Relaxed structures: Ge2Si5C

In Ge2Si5C, a fraction x of the Ge atoms was replaced by Sn. Every composition used one cell of 8 atoms with 2 of these sites, and the atoms and the lattice relaxed.

Ge2Si5C (I-4), relaxed in r2SCAN (VASP):
{"group": "I-4", "cell": {"a": 5.225, "c": 10.316}, "sites": [["C", "2a", 0, 0, 0], ["Ge", "2b", 0, 0, 0.5], ["Ge", "2c", 0, 0.5, 0.25], ["Si", "2d", 0, 0.5, 0.75], ["Si", "8g", 0.2072, 0.2137, 0.8864]]}

Ge2Si5C (I-4), relaxed in PBEsol (VASP):
{"group": "I-4", "cell": {"a": 5.22, "c": 10.296}, "sites": [["C", "2a", 0, 0, 0], ["Ge", "2b", 0, 0, 0.5], ["Ge", "2c", 0, 0.5, 0.25], ["Si", "2d", 0, 0.5, 0.75], ["Si", "8g", 0.2062, 0.2127, 0.8866]]}

Ge2Si5C (I-4), relaxed in LAK (VASP):
{"group": "I-4", "cell": {"a": 5.274, "c": 10.411}, "sites": [["C", "2a", 0, 0, 0], ["Ge", "2b", 0, 0, 0.5], ["Ge", "2c", 0, 0.5, 0.25], ["Si", "2d", 0, 0.5, 0.75], ["Si", "8g", 0.2062, 0.2149, 0.8862]]}

Ge2Si5C (I-4), relaxed in PBE0 (VASP):
{"group": "I-4", "cell": {"a": 5.213, "c": 10.297}, "sites": [["C", "2a", 0, 0, 0], ["Ge", "2b", 0, 0, 0.5], ["Ge", "2c", 0, 0.5, 0.25], ["Si", "2d", 0, 0.5, 0.75], ["Si", "8g", 0.2064, 0.2132, 0.8866]]}

SnGeSi5C (I-4), relaxed in PBEsol (VASP):
{"group": "I-4", "cell": {"a": 5.36, "c": 10.3}, "sites": [["C", "2a", 0, 0, 0], ["Ge", "2c", 0, 0.5, 0.25], ["Si", "2d", 0, 0.5, 0.75], ["Si", "8g", 0.1938, 0.2011, 0.8823], ["Sn", "2b", 0, 0, 0.5]]}

SnGeSi5C (I-4), relaxed in LAK (VASP):
{"group": "I-4", "cell": {"a": 5.418, "c": 10.453}, "sites": [["C", "2a", 0, 0, 0], ["Ge", "2c", 0, 0.5, 0.25], ["Si", "2d", 0, 0.5, 0.75], ["Si", "8g", 0.1941, 0.2037, 0.8824], ["Sn", "2b", 0, 0, 0.5]]}

SnGeSi5C (I-4), relaxed in PBE0 (VASP):
{"group": "I-4", "cell": {"a": 5.352, "c": 10.313}, "sites": [["C", "2a", 0, 0, 0], ["Ge", "2c", 0, 0.5, 0.25], ["Si", "2d", 0, 0.5, 0.75], ["Si", "8g", 0.1945, 0.202, 0.8826], ["Sn", "2b", 0, 0, 0.5]]}

SnGeSi5C (I-4), relaxed in HSE06 (VASP):
{"group": "I-4", "cell": {"a": 5.356, "c": 10.316}, "sites": [["C", "2a", 0, 0, 0], ["Ge", "2c", 0, 0.5, 0.25], ["Si", "2d", 0, 0.5, 0.75], ["Si", "8g", 0.1943, 0.2019, 0.8825], ["Sn", "2b", 0, 0, 0.5]]}

Sn2Si5C (I-4), relaxed in PBEsol (VASP):
{"group": "I-4", "cell": {"a": 5.471, "c": 10.519}, "sites": [["C", "2a", 0, 0, 0], ["Si", "2d", 0, 0.5, 0.75], ["Si", "8g", 0.1797, 0.2121, 0.8867], ["Sn", "2b", 0, 0, 0.5], ["Sn", "2c", 0, 0.5, 0.25]]}

Sn2Si5C (I-4), relaxed in PBE0 (VASP):
{"group": "I-4", "cell": {"a": 5.462, "c": 10.535}, "sites": [["C", "2a", 0, 0, 0], ["Si", "2d", 0, 0.5, 0.75], ["Si", "8g", 0.1808, 0.2125, 0.8868], ["Sn", "2b", 0, 0, 0.5], ["Sn", "2c", 0, 0.5, 0.25]]}

Sn2Si5C (I-4), relaxed in HSE06 (VASP):
{"group": "I-4", "cell": {"a": 5.467, "c": 10.538}, "sites": [["C", "2a", 0, 0, 0], ["Si", "2d", 0, 0.5, 0.75], ["Si", "8g", 0.1806, 0.2124, 0.8868], ["Sn", "2b", 0, 0, 0.5], ["Sn", "2c", 0, 0.5, 0.25]]}
